Relaxed structures: Hg2SnSiAs4

Films of Hg2SnSiAs4 with (100) faces were cut to different thicknesses. Each has the bulk's composition, and bare surfaces. The in-plane lattice was held at the bulk's, and all atoms relaxed.

The (100) surface of Hg2SnSiAs4 (I-4), 6.0 Å film, relaxed in r2SCAN:
16
Lattice="6.0224 0 0 0 11.5673 0 0 0 18.7766" pbc="T T F"
As 1.879 3.313 6.395
As 4.022 1.941 6.651
Hg 2.456 5.458 7.613
Sn 2.447 11.498 7.734
Si 5.92 2.89 7.993
Hg 5.937 9.016 8.896
As 4.96 4.807 9.043
As 1.844 7.346 9.222
As 1.167 1.562 9.555
As 4.073 10.591 9.733
Hg 3.096 3.233 9.88
Si 3.113 8.673 10.783
Sn 0.564 5.715 11.043
Hg 0.555 11.242 11.164
As 5.011 7.725 12.125
As 1.132 9.097 12.382

The (100) surface of Hg2SnSiAs4 (I-4), 6.0 Å film, relaxed in PBEsol:
16
Lattice="5.9879 0 0 0 11.5735 0 0 0 18.7766" pbc="T T F"
As 1.823 3.237 6.468
As 3.948 1.886 6.728
Hg 2.427 5.423 7.591
Sn 2.35 11.513 7.866
Si 5.832 2.858 8.062
Hg 5.971 9.136 8.859
As 4.902 4.847 9
As 1.858 7.395 9.103
As 1.136 1.608 9.674
As 4.08 10.633 9.777
Hg 3.011 3.349 9.918
Si 3.15 8.645 10.714
Sn 0.644 5.727 10.911
Hg 0.567 11.21 11.185
As 5.034 7.673 12.048
As 1.171 9.023 12.308

The (100) surface of Hg2SnSiAs4 (I-4), 9.0 Å film, relaxed in r2SCAN:
24
Lattice="6.0224 0 0 0 11.5673 0 0 0 21.7761" pbc="T T F"
As 1.932 3.391 6.569
As 4.047 1.927 6.695
Hg 1.027 9.899 7.48
Si 0.051 2.755 8.112
Hg 2.397 5.397 8.122
Sn 3.022 0.207 8.411
As 4.739 4.423 9.189
As 4.36 9.653 9.231
As 1.501 7.459 9.385
As 1.174 1.424 9.742
Hg 3.011 3.173 10.888
Sn 0 5.918 10.888
Si 3.011 8.521 10.888
Hg 0 10.774 10.888
As 4.848 1.424 12.034
As 4.521 7.459 12.391
As 1.662 9.653 12.545
As 1.283 4.423 12.587
Sn 3.001 0.207 13.365
Si 5.971 2.755 13.664
Hg 3.625 5.397 13.654
Hg 4.996 9.899 14.296
As 1.975 1.927 15.081
As 4.091 3.391 15.207

The (100) surface of Hg2SnSiAs4 (I-4), 9.0 Å film, relaxed in PBEsol:
24
Lattice="5.9879 0 0 0 11.5735 0 0 0 21.7761" pbc="T T F"
As 1.912 3.363 6.613
As 4.022 1.932 6.732
Hg 0.961 9.875 7.778
Hg 2.355 5.365 8.147
Si 0.034 2.743 8.16
Sn 2.961 0.205 8.43
As 4.689 4.448 9.184
As 4.344 9.665 9.23
As 1.501 7.458 9.366
As 1.174 1.466 9.834
Hg 2.994 3.219 10.888
Sn 0 5.927 10.888
Si 2.994 8.524 10.888
Hg 0 10.807 10.888
As 4.814 1.466 11.942
As 4.487 7.458 12.41
As 1.644 9.665 12.546
As 1.299 4.448 12.593
Sn 3.027 0.205 13.346
Si 5.954 2.743 13.616
Hg 3.633 5.365 13.629
Hg 5.027 9.875 13.998
As 1.966 1.932 15.044
As 4.076 3.363 15.164

The (100) surface of Hg2SnSiAs4 (I-4), 12.0 Å film, relaxed in r2SCAN:
32
Lattice="6.0224 0 0 0 11.5673 0 0 0 24.7756" pbc="T T F"
As 1.935 3.491 6.309
As 4.074 2.042 6.476
Sn 2.609 11.436 7.419
Si 0.026 2.825 7.858
Hg 2.526 5.381 7.883
Hg 5.978 8.921 8.951
As 4.84 4.498 9.084
As 1.252 1.334 9.243
As 1.802 7.282 9.539
As 4.108 10.472 9.563
Hg 3.142 2.832 10.274
Si 3.095 8.803 10.91
Sn 0.054 5.818 10.99
Hg 0.076 0.053 11.207
As 4.532 7.516 12.311
As 1.459 4.052 12.353
As 1.552 9.836 12.423
As 4.502 1.732 12.465
Hg 2.935 5.837 13.569
Sn 2.957 0.034 13.785
Si 5.939 3.019 13.865
Hg 5.891 8.615 14.502
As 1.209 1.499 15.237
As 4.925 4.688 15.213
As 1.759 7.117 15.532
As 4.193 10.282 15.692
Hg 3.055 3.137 15.824
Si 2.985 8.609 16.917
Hg 0.485 11.164 16.893
Sn 0.402 5.652 17.356
As 4.959 7.826 18.299
As 1.076 9.274 18.467

The (100) surface of Hg2SnSiAs4 (I-4), 12.0 Å film, relaxed in PBEsol:
32
Lattice="5.9879 0 0 0 11.5735 0 0 0 24.7756" pbc="T T F"
As 1.917 3.469 6.366
As 4.035 2.038 6.532
Sn 2.574 11.442 7.469
Si 0.019 2.813 7.912
Hg 2.505 5.354 7.942
Hg 5.953 8.968 9.011
As 4.797 4.503 9.114
As 1.255 1.33 9.305
As 1.797 7.296 9.538
As 4.079 10.522 9.609
Hg 3.131 2.842 10.307
Si 3.082 8.811 10.925
Sn 0.068 5.834 11.006
Hg 0.075 0.031 11.233
As 1.478 4.029 12.329
As 4.51 7.52 12.338
As 4.472 1.733 12.437
As 1.516 9.816 12.446
Hg 2.919 5.818 13.542
Sn 2.926 0.047 13.77
Si 5.9 3.024 13.85
Hg 5.851 8.628 14.468
As 1.197 1.51 15.238
As 4.903 4.735 15.167
As 1.739 7.116 15.471
As 4.185 10.29 15.661
Hg 3.029 3.181 15.765
Hg 0.489 11.141 16.833
Si 2.975 8.6 16.863
Sn 0.42 5.655 17.307
As 4.947 7.825 18.244
As 1.077 9.256 18.41

The (100) surface of Hg2SnSiAs4 (I-4), 15.0 Å film, relaxed in r2SCAN:
40
Lattice="6.0224 0 0 0 11.5673 0 0 0 27.7751" pbc="T T F"
As 1.906 3.439 6.46
As 3.973 1.904 6.588
Hg 0.8 9.755 7.853
Si 0.024 2.766 7.985
Hg 2.427 5.379 8.069
Sn 2.79 0.126 8.183
As 4.77 4.422 9.128
As 4.377 9.906 9.305
As 1.541 7.405 9.416
As 1.195 1.565 9.642
Hg 3.197 3.034 10.78
Si 3.06 8.596 10.819
Sn 0.037 5.813 10.909
Hg 5.834 11.3 10.967
As 1.682 9.941 12.247
As 4.402 7.304 12.259
As 4.621 1.513 12.511
As 1.403 4.21 12.496
Si 0 2.858 13.888
Hg 3.011 5.75 13.888
Hg 0 8.652 13.888
Sn 3.011 11.543 13.888
As 1.401 1.513 15.264
As 4.619 4.21 15.279
As 1.621 7.304 15.516
As 4.34 9.941 15.528
Hg 0.188 11.3 16.808
Sn 5.985 5.813 16.866
Hg 2.825 3.034 16.996
Si 2.962 8.596 16.956
As 4.827 1.565 18.134
As 4.481 7.405 18.359
As 1.646 9.906 18.47
As 1.252 4.422 18.647
Sn 3.233 0.126 19.592
Hg 3.596 5.379 19.706
Si 5.998 2.766 19.79
Hg 5.223 9.755 19.923
As 2.049 1.904 21.187
As 4.116 3.439 21.316

The (100) surface of Hg2SnSiAs4 (I-4), 15.0 Å film, relaxed in PBEsol:
40
Lattice="5.9879 0 0 0 11.5735 0 0 0 27.7751" pbc="T T F"
As 1.899 3.431 6.512
As 3.946 1.908 6.642
Si 0.015 2.763 8.025
Hg 0.796 9.726 8.01
Hg 2.406 5.359 8.123
Sn 2.734 0.134 8.225
As 4.724 4.432 9.156
As 4.351 9.928 9.329
As 1.537 7.401 9.433
As 1.184 1.598 9.716
Hg 3.194 3.032 10.795
Si 3.051 8.603 10.844
Sn 0.035 5.814 10.938
Hg 5.807 11.308 10.975
As 4.381 7.313 12.3
As 1.659 9.951 12.258
As 4.6 1.513 12.496
As 1.421 4.203 12.501
Si 0 2.861 13.888
Hg 2.994 5.755 13.888
Hg 0 8.678 13.888
Sn 2.994 11.556 13.888
As 1.388 1.513 15.279
As 4.567 4.203 15.274
As 1.607 7.313 15.475
As 4.329 9.951 15.517
Sn 5.953 5.814 16.837
Hg 0.181 11.308 16.8
Si 2.937 8.603 16.932
Hg 2.794 3.032 16.98
As 4.804 1.598 18.06
As 4.451 7.401 18.343
As 1.637 9.928 18.446
As 1.264 4.432 18.619
Sn 3.254 0.134 19.55
Hg 3.582 5.359 19.652
Si 5.973 2.763 19.75
Hg 5.192 9.726 19.765
As 2.042 1.908 21.133
As 4.089 3.431 21.263
